Relaxed structures: Ga5P4Sb

Biaxial strain was applied to Ga5P4Sb in the (100) plane. Positive strain is tensile. Indices refer to the conventional cell of the ordered crystal (Imm2). On the cubic axes of the simpler crystal in which P and Sb aren't told apart, (100) is of the type {110}. The atoms and the rest of the lattice relaxed, so that the only stress is the imposed one.

Ga5P4Sb (Imm2), relaxed in HSE06 (our DFT code):
{"group": "Imm2", "cell": {"a": 3.954, "b": 19.798, "c": 5.591}, "sites": [["Ga", "2b", 0, 0.5, 0.9577], ["Ga", "4d", 0, 0.1098, 0.0105], ["Ga", "4d", 0, 0.3002, 0.0095], ["P", "4d", 0, 0.2042, 0.7519], ["P", "4d", 0, 0.3954, 0.7492], ["Sb", "2a", 0, 0, 0.7503]]}

Ga5P4Sb (Imm2), relaxed in PBEsol+D3 (GPAW):
{"group": "Imm2", "cell": {"a": 3.945, "b": 19.729, "c": 5.566}, "sites": [["Ga", "2b", 0, 0.5, 0.0412], ["Ga", "4d", 0, 0.1096, 0.9902], ["Ga", "4d", 0, 0.3004, 0.9898], ["P", "4d", 0, 0.2044, 0.2487], ["P", "4d", 0, 0.3955, 0.251], ["Sb", "2a", 0, 0, 0.2493]]}

Ga5P4Sb (Imm2), relaxed in LDA (CP2K):
{"group": "Imm2", "cell": {"a": 3.913, "b": 19.564, "c": 5.519}, "sites": [["Ga", "2b", 0, 0.5, 0.9578], ["Ga", "4d", 0, 0.11, 0.0106], ["Ga", "4d", 0, 0.3003, 0.0097], ["P", "4d", 0, 0.2044, 0.7515], ["P", "4d", 0, 0.3955, 0.7491], ["Sb", "2a", 0, 0, 0.7505]]}

Ga5P4Sb (Imm2), -0.5% biaxial strain in the (100) plane, relaxed in HSE06 (our DFT code):
{"group": "Imm2", "cell": {"a": 3.964, "b": 19.699, "c": 5.563}, "sites": [["Ga", "2b", 0, 0.5, 0.958], ["Ga", "4d", 0, 0.1098, 0.011], ["Ga", "4d", 0, 0.3003, 0.0101], ["P", "4d", 0, 0.2042, 0.7513], ["P", "4d", 0, 0.3954, 0.7487], ["Sb", "2a", 0, 0, 0.7498]]}

Ga5P4Sb (Imm2), -0.5% biaxial strain in the (100) plane, relaxed in PBEsol (our DFT code):
{"group": "Imm2", "cell": {"a": 3.95, "b": 19.603, "c": 5.53}, "sites": [["Ga", "2b", 0, 0.5, 0.9569], ["Ga", "4d", 0, 0.1102, 0.0114], ["Ga", "4d", 0, 0.3004, 0.0106], ["P", "4d", 0, 0.2045, 0.7509], ["P", "4d", 0, 0.3954, 0.7485], ["Sb", "2a", 0, 0, 0.7502]]}

Ga5P4Sb (Imm2), -0.5% biaxial strain in the (100) plane, relaxed in r2SCAN (our DFT code):
{"group": "Imm2", "cell": {"a": 3.959, "b": 19.658, "c": 5.548}, "sites": [["Ga", "2b", 0, 0.5, 0.9576], ["Ga", "4d", 0, 0.11, 0.0112], ["Ga", "4d", 0, 0.3002, 0.0101], ["P", "4d", 0, 0.2042, 0.7513], ["P", "4d", 0, 0.3954, 0.7487], ["Sb", "2a", 0, 0, 0.7497]]}

Ga5P4Sb (Imm2), -0.5% biaxial strain in the (100) plane, relaxed in PBEsol+D3 (GPAW):
{"group": "Imm2", "cell": {"a": 3.958, "b": 19.63, "c": 5.538}, "sites": [["Ga", "2b", 0, 0.5, 0.0408], ["Ga", "4d", 0, 0.1097, 0.9896], ["Ga", "4d", 0, 0.3004, 0.9891], ["P", "4d", 0, 0.2045, 0.2493], ["P", "4d", 0, 0.3954, 0.2517], ["Sb", "2a", 0, 0, 0.2498]]}

Ga5P4Sb (Imm2), -0.5% biaxial strain in the (100) plane, relaxed in mBEEF (VASP):
{"group": "Imm2", "cell": {"a": 3.961, "b": 19.669, "c": 5.57}, "sites": [["Ga", "2b", 0, 0.5, 0.0369], ["Ga", "4d", 0, 0.1108, 0.9876], ["Ga", "4d", 0, 0.3008, 0.9943], ["P", "4d", 0, 0.2041, 0.2504], ["P", "4d", 0, 0.3959, 0.251], ["Sb", "2a", 0, 0, 0.2464]]}

Ga5P4Sb (Imm2), +0.5% biaxial strain in the (100) plane, relaxed in HSE06 (our DFT code):
{"group": "Imm2", "cell": {"a": 3.944, "b": 19.897, "c": 5.619}, "sites": [["Ga", "2b", 0, 0.5, 0.9574], ["Ga", "4d", 0, 0.1097, 0.01], ["Ga", "4d", 0, 0.3002, 0.0089], ["P", "4d", 0, 0.2041, 0.7524], ["P", "4d", 0, 0.3955, 0.7497], ["Sb", "2a", 0, 0, 0.7507]]}

Ga5P4Sb (Imm2), +0.5% biaxial strain in the (100) plane, relaxed in PBEsol (our DFT code):
{"group": "Imm2", "cell": {"a": 3.928, "b": 19.8, "c": 5.585}, "sites": [["Ga", "2b", 0, 0.5, 0.9564], ["Ga", "4d", 0, 0.1101, 0.0102], ["Ga", "4d", 0, 0.3003, 0.0093], ["P", "4d", 0, 0.2044, 0.7521], ["P", "4d", 0, 0.3954, 0.7496], ["Sb", "2a", 0, 0, 0.7512]]}

Ga5P4Sb (Imm2), +0.5% biaxial strain in the (100) plane, relaxed in r2SCAN (our DFT code):
{"group": "Imm2", "cell": {"a": 3.939, "b": 19.856, "c": 5.604}, "sites": [["Ga", "2b", 0, 0.5, 0.0429], ["Ga", "4d", 0, 0.1099, 0.9898], ["Ga", "4d", 0, 0.3002, 0.9911], ["P", "4d", 0, 0.2041, 0.2477], ["P", "4d", 0, 0.3954, 0.2503], ["Sb", "2a", 0, 0, 0.2494]]}

Ga5P4Sb (Imm2), +0.5% biaxial strain in the (100) plane, relaxed in PBEsol+D3 (GPAW):
{"group": "Imm2", "cell": {"a": 3.933, "b": 19.827, "c": 5.594}, "sites": [["Ga", "2b", 0, 0.5, 0.9584], ["Ga", "4d", 0, 0.1095, 0.0092], ["Ga", "4d", 0, 0.3004, 0.0095], ["P", "4d", 0, 0.2044, 0.752], ["P", "4d", 0, 0.3955, 0.7496], ["Sb", "2a", 0, 0, 0.7512]]}

Ga5P4Sb (Imm2), +0.5% biaxial strain in the (100) plane, relaxed in mBEEF (VASP):
{"group": "Imm2", "cell": {"a": 3.948, "b": 19.867, "c": 5.626}, "sites": [["Ga", "2b", 0, 0.5, 0.0465], ["Ga", "4d", 0, 0.1099, 0.9937], ["Ga", "4d", 0, 0.3011, 0.9849], ["P", "4d", 0, 0.2047, 0.2447], ["P", "4d", 0, 0.3953, 0.2517], ["Sb", "2a", 0, 0, 0.2535]]}

Ga5P4Sb (Imm2), +1% biaxial strain in the (100) plane, relaxed in HSE06 (our DFT code):
{"group": "Imm2", "cell": {"a": 3.935, "b": 19.996, "c": 5.647}, "sites": [["Ga", "2b", 0, 0.5, 0.0428], ["Ga", "4d", 0, 0.1097, 0.9905], ["Ga", "4d", 0, 0.3002, 0.9916], ["P", "4d", 0, 0.2041, 0.2471], ["P", "4d", 0, 0.3955, 0.2499], ["Sb", "2a", 0, 0, 0.2489]]}

Ga5P4Sb (Imm2), +1% biaxial strain in the (100) plane, relaxed in PBEsol (our DFT code):
{"group": "Imm2", "cell": {"a": 3.919, "b": 19.898, "c": 5.613}, "sites": [["Ga", "2b", 0, 0.5, 0.9561], ["Ga", "4d", 0, 0.11, 0.0097], ["Ga", "4d", 0, 0.3003, 0.0087], ["P", "4d", 0, 0.2043, 0.7526], ["P", "4d", 0, 0.3954, 0.7501], ["Sb", "2a", 0, 0, 0.7516]]}

Ga5P4Sb (Imm2), +1% biaxial strain in the (100) plane, relaxed in r2SCAN (our DFT code):
{"group": "Imm2", "cell": {"a": 3.93, "b": 19.955, "c": 5.631}, "sites": [["Ga", "2b", 0, 0.5, 0.9569], ["Ga", "4d", 0, 0.1098, 0.0097], ["Ga", "4d", 0, 0.3001, 0.0084], ["P", "4d", 0, 0.2041, 0.7528], ["P", "4d", 0, 0.3954, 0.7501], ["Sb", "2a", 0, 0, 0.751]]}

Ga5P4Sb (Imm2), +1% biaxial strain in the (100) plane, relaxed in PBEsol+D3 (GPAW):
{"group": "Imm2", "cell": {"a": 3.922, "b": 19.926, "c": 5.621}, "sites": [["Ga", "2b", 0, 0.5, 0.042], ["Ga", "4d", 0, 0.1095, 0.9914], ["Ga", "4d", 0, 0.3003, 0.9912], ["P", "4d", 0, 0.2043, 0.2474], ["P", "4d", 0, 0.3955, 0.2498], ["Sb", "2a", 0, 0, 0.2484]]}

Ga5P4Sb (Imm2), +1% biaxial strain in the (100) plane, relaxed in mBEEF (VASP):
{"group": "Imm2", "cell": {"a": 3.937, "b": 19.966, "c": 5.654}, "sites": [["Ga", "2b", 0, 0.5, 0.0401], ["Ga", "4d", 0, 0.1104, 0.9919], ["Ga", "4d", 0, 0.3003, 0.9904], ["P", "4d", 0, 0.2043, 0.2478], ["P", "4d", 0, 0.3955, 0.2505], ["Sb", "2a", 0, 0, 0.2488]]}

Ga5P4Sb (Imm2), +1% biaxial strain in the (100) plane, relaxed in LDA (CP2K):
{"group": "Imm2", "cell": {"a": 3.893, "b": 19.76, "c": 5.574}, "sites": [["Ga", "2b", 0, 0.5, 0.0427], ["Ga", "4d", 0, 0.1098, 0.9905], ["Ga", "4d", 0, 0.3003, 0.9915], ["P", "4d", 0, 0.2042, 0.2474], ["P", "4d", 0, 0.3955, 0.2499], ["Sb", "2a", 0, 0, 0.2488]]}

Ga5P4Sb (Imm2), +1% biaxial strain in the (100) plane, other dimensions held, relaxed in HSE06 (our DFT code):
{"group": "Imm2", "cell": {"a": 3.954, "b": 19.996, "c": 5.647}, "sites": [["Ga", "2b", 0, 0.5, 0.0423], ["Ga", "4d", 0, 0.1097, 0.9902], ["Ga", "4d", 0, 0.3002, 0.9914], ["P", "4d", 0, 0.204, 0.2474], ["P", "4d", 0, 0.3955, 0.2502], ["Sb", "2a", 0, 0, 0.2494]]}

Ga5P4Sb (Imm2), +1% biaxial strain in the (100) plane, other dimensions held, relaxed in PBEsol (our DFT code):
{"group": "Imm2", "cell": {"a": 3.939, "b": 19.898, "c": 5.613}, "sites": [["Ga", "2b", 0, 0.5, 0.9566], ["Ga", "4d", 0, 0.11, 0.0101], ["Ga", "4d", 0, 0.3002, 0.0089], ["P", "4d", 0, 0.2043, 0.7523], ["P", "4d", 0, 0.3954, 0.7498], ["Sb", "2a", 0, 0, 0.7511]]}

Ga5P4Sb (Imm2), +1% biaxial strain in the (100) plane, other dimensions held, relaxed in r2SCAN (our DFT code):
{"group": "Imm2", "cell": {"a": 3.949, "b": 19.955, "c": 5.631}, "sites": [["Ga", "2b", 0, 0.5, 0.9573], ["Ga", "4d", 0, 0.1098, 0.01], ["Ga", "4d", 0, 0.3001, 0.0086], ["P", "4d", 0, 0.2041, 0.7526], ["P", "4d", 0, 0.3954, 0.7498], ["Sb", "2a", 0, 0, 0.7506]]}

Ga5P4Sb (Imm2), +1% biaxial strain in the (100) plane, other dimensions held, relaxed in PBEsol+D3 (GPAW):
{"group": "Imm2", "cell": {"a": 3.945, "b": 19.926, "c": 5.621}, "sites": [["Ga", "2b", 0, 0.5, 0.0414], ["Ga", "4d", 0, 0.1095, 0.9909], ["Ga", "4d", 0, 0.3003, 0.9909], ["P", "4d", 0, 0.2043, 0.2478], ["P", "4d", 0, 0.3955, 0.2502], ["Sb", "2a", 0, 0, 0.2489]]}

Ga5P4Sb (Imm2), +1% biaxial strain in the (100) plane, other dimensions held, relaxed in mBEEF (VASP):
{"group": "Imm2", "cell": {"a": 3.947, "b": 19.966, "c": 5.654}, "sites": [["Ga", "2b", 0, 0.5, 0.0378], ["Ga", "4d", 0, 0.1106, 0.9909], ["Ga", "4d", 0, 0.3003, 0.9929], ["P", "4d", 0, 0.2042, 0.2489], ["P", "4d", 0, 0.3957, 0.2499], ["Sb", "2a", 0, 0, 0.2469]]}
